Relaxed structures: NbW8

Films of NbW8 with (100) faces were cut to different thicknesses. Each has the bulk's composition, and bare surfaces. The in-plane lattice was held at the bulk's, and all atoms relaxed.

The (100) surface of NbW8 (I4/mmm), 4.8 Å film, relaxed in r2SCAN:
9
Lattice="9.5457 0 0 0 3.1824 0 0 0 16.1987" pbc="T T F"
W 0 0 6.557
W 3.018 0 6.745
W 6.528 0 6.745
W 1.483 1.591 8.099
Nb 4.773 1.591 8.099
W 8.063 1.591 8.099
W 3.018 0 9.454
W 6.528 0 9.454
W 0 0 9.642

The (100) surface of NbW8 (I4/mmm), 4.8 Å film, relaxed in PBEsol:
9
Lattice="9.4965 0 0 0 3.1656 0 0 0 16.1987" pbc="T T F"
W 0 0 6.566
W 3.017 0 6.711
W 6.48 0 6.711
W 1.495 1.583 8.099
Nb 4.748 1.583 8.099
W 8.001 1.583 8.099
W 3.017 0 9.487
W 6.48 0 9.487
W 0 0 9.633

The (100) surface of NbW8 (I4/mmm), 9.5 Å film, relaxed in r2SCAN:
18
Lattice="9.5457 0 0 0 3.1824 0 0 0 20.9492" pbc="T T F"
W 0 0 6.544
W 2.744 0 6.61
W 6.802 0 6.61
Nb 4.773 1.591 7.903
W 1.526 1.591 8.166
W 8.02 1.591 8.166
W 3.169 0 9.657
W 6.376 0 9.657
W 0 0 9.804
W 4.773 1.591 11.145
W 1.603 1.591 11.292
W 7.942 1.591 11.292
W 3.247 0 12.783
W 6.299 0 12.783
Nb 0 0 13.046
W 2.029 1.591 14.339
W 7.516 1.591 14.339
W 4.773 1.591 14.405

The (100) surface of NbW8 (I4/mmm), 9.5 Å film, relaxed in PBEsol:
18
Lattice="9.4965 0 0 0 3.1656 0 0 0 20.9492" pbc="T T F"
W 0 0 6.573
W 2.764 0 6.634
W 6.732 0 6.634
Nb 4.748 1.583 7.924
W 1.522 1.583 8.174
W 7.975 1.583 8.174
W 3.156 0 9.659
W 6.341 0 9.659
W 0 0 9.799
W 4.748 1.583 11.15
W 1.593 1.583 11.29
W 7.904 1.583 11.29
W 3.227 0 12.775
W 6.27 0 12.775
Nb 0 0 13.025
W 1.984 1.583 14.315
W 7.512 1.583 14.315
W 4.748 1.583 14.376

The (100) surface of NbW8 (I4/mmm), 14.3 Å film, relaxed in r2SCAN:
27
Lattice="9.5457 0 0 0 3.1824 0 0 0 25.6997" pbc="T T F"
W 0 0 6.509
W 2.758 0 6.598
W 6.788 0 6.598
Nb 4.773 1.591 7.928
W 1.533 1.591 8.142
W 8.013 1.591 8.142
W 0 0 9.744
W 3.186 0 9.671
W 6.359 0 9.671
W 4.773 1.591 11.244
W 1.628 1.591 11.257
W 7.918 1.591 11.257
Nb 0 0 12.85
W 3.201 0 12.85
W 6.345 0 12.85
W 1.628 1.591 14.443
W 7.918 1.591 14.443
W 4.773 1.591 14.456
W 0 0 15.956
W 3.186 0 16.029
W 6.359 0 16.029
W 1.533 1.591 17.558
W 8.013 1.591 17.558
Nb 4.773 1.591 17.772
W 2.758 0 19.102
W 6.788 0 19.102
W 0 0 19.19

The (100) surface of NbW8 (I4/mmm), 14.3 Å film, relaxed in PBEsol:
27
Lattice="9.4965 0 0 0 3.1656 0 0 0 25.6997" pbc="T T F"
W 0 0 6.549
W 2.786 0 6.635
W 6.711 0 6.635
Nb 4.748 1.583 7.958
W 1.53 1.583 8.156
W 7.967 1.583 8.156
W 3.173 0 9.685
W 6.323 0 9.685
W 0 0 9.752
W 1.616 1.583 11.265
W 4.748 1.583 11.255
W 7.88 1.583 11.265
Nb 0 0 12.85
W 3.183 0 12.85
W 6.314 0 12.85
W 1.616 1.583 14.434
W 4.748 1.583 14.444
W 7.88 1.583 14.434
W 0 0 15.947
W 3.173 0 16.014
W 6.323 0 16.014
W 1.53 1.583 17.543
W 7.967 1.583 17.543
Nb 4.748 1.583 17.742
W 2.786 0 19.064
W 6.711 0 19.064
W 0 0 19.15

The (100) surface of NbW8 (I4/mmm), 19.0 Å film, relaxed in r2SCAN:
36
Lattice="9.5457 0 0 0 3.1824 0 0 0 30.4502" pbc="T T F"
W 0 0 6.496
W 2.751 0 6.582
W 6.795 0 6.582
Nb 4.773 1.591 7.911
W 1.534 1.591 8.131
W 8.012 1.591 8.131
W 0 0 9.734
W 3.184 0 9.653
W 6.362 0 9.653
W 1.622 1.591 11.248
W 4.773 1.591 11.21
W 7.923 1.591 11.248
W 3.198 0 12.83
W 6.348 0 12.83
Nb 0 0 12.863
W 4.773 1.591 14.402
W 1.612 1.591 14.457
W 7.934 1.591 14.457
W 0 0 16.048
W 3.161 0 15.993
W 6.384 0 15.993
W 1.575 1.591 17.62
Nb 4.773 1.591 17.587
W 7.971 1.591 17.62
W 0 0 19.24
W 3.15 0 19.202
W 6.395 0 19.202
W 4.773 1.591 20.716
W 1.589 1.591 20.797
W 7.957 1.591 20.797
W 3.239 0 22.319
W 6.306 0 22.319
Nb 0 0 22.539
W 2.022 1.591 23.868
W 7.524 1.591 23.868
W 4.773 1.591 23.954

The (100) surface of NbW8 (I4/mmm), 19.0 Å film, relaxed in PBEsol:
36
Lattice="9.4965 0 0 0 3.1656 0 0 0 30.4502" pbc="T T F"
W 0 0 6.557
W 2.788 0 6.635
W 6.708 0 6.635
Nb 4.748 1.583 7.959
W 1.532 1.583 8.157
W 7.964 1.583 8.157
W 3.17 0 9.681
W 6.327 0 9.681
W 0 0 9.756
W 4.748 1.583 11.236
W 1.612 1.583 11.269
W 7.885 1.583 11.269
W 3.179 0 12.841
W 6.317 0 12.841
Nb 0 0 12.871
W 4.748 1.583 14.41
W 1.601 1.583 14.459
W 7.896 1.583 14.459
W 0 0 16.04
W 3.147 0 15.991
W 6.349 0 15.991
W 1.569 1.583 17.609
Nb 4.748 1.583 17.579
W 7.928 1.583 17.609
W 0 0 19.215
W 3.137 0 19.181
W 6.36 0 19.181
W 4.748 1.583 20.695
W 1.578 1.583 20.769
W 7.918 1.583 20.769
W 3.216 0 22.293
W 6.28 0 22.293
Nb 0 0 22.492
W 1.96 1.583 23.815
W 7.537 1.583 23.815
W 4.748 1.583 23.893
